Computed properties of Sr2TiIrO6 (I4/m)

This crystal was modelled from Sr2TiRuO6 (I4/m; itself made from SrTiO3 by substitution) by replacing Ru by Ir.

Structure relaxed by PBE in the program Quantum ESPRESSO. Relaxed separately: the machine-learned potential MACE-MPA-0 and PBEsol (VASP).

Computing times, on virtual CPUs of a shared server
Method | k-points | One run
PBE (Quantum ESPRESSO) | 7×7×7 | 2.1 min on 6 CPUs
PBEsol (VASP) | 7×7×7 | not given
r2SCAN (VASP) | 7×7×7 | not given
MACE-MPA-0 | n/a | under 1 s on 1 CPU
One run is the wall time to compute the 10-atom cell from scratch, at fixed geometry with those k-points, plus any analysis of its bands, orbitals and charges, which differs between methods.

The density of states is a broadened average over interpolated bands, and can be 20% or more from the value at the Fermi level itself.

The crystal is tetragonal (I4/m). Its primitive cell in fractional coordinates:
a, b, c = 5.595, 5.595, 5.595 Å; α, β, γ = 120.18°, 120.18°, 89.68°
O 0.7728 0.2783 0.0512
O 0.2783 0.2272 0.5055
O 0.7217 0.7728 0.4945
O 0.2272 0.7217 0.9488
O 0.7475 0.7475 0
O 0.2525 0.2525 0
Ti 0.5 0.5 0
Sr 0.75 0.25 0.5
Sr 0.25 0.75 0.5
Ir 0 0 0

Method | Formation energy (eV/atom) | Volume per atom (Å³) | Density of states at E_F (states/eV per atom) | Highest phonon at Γ (cm⁻¹)
PBE | −2.391 | 12.35 | 0.46 | n/a
MACE-MPA-0 | −2.535 | 12.52 | n/a | 695
PBEsol | −2.519 | 11.97 | 0.43 | n/a

It has no band gap in PBE, and the states at the Fermi level are mainly Ir d and O p.

At 0 K, local-orbital PBEsol in the program CP2K finds no imaginary vibration at the zone centre, though MACE-MPA-0 finds a vibration that is very soft or unstable.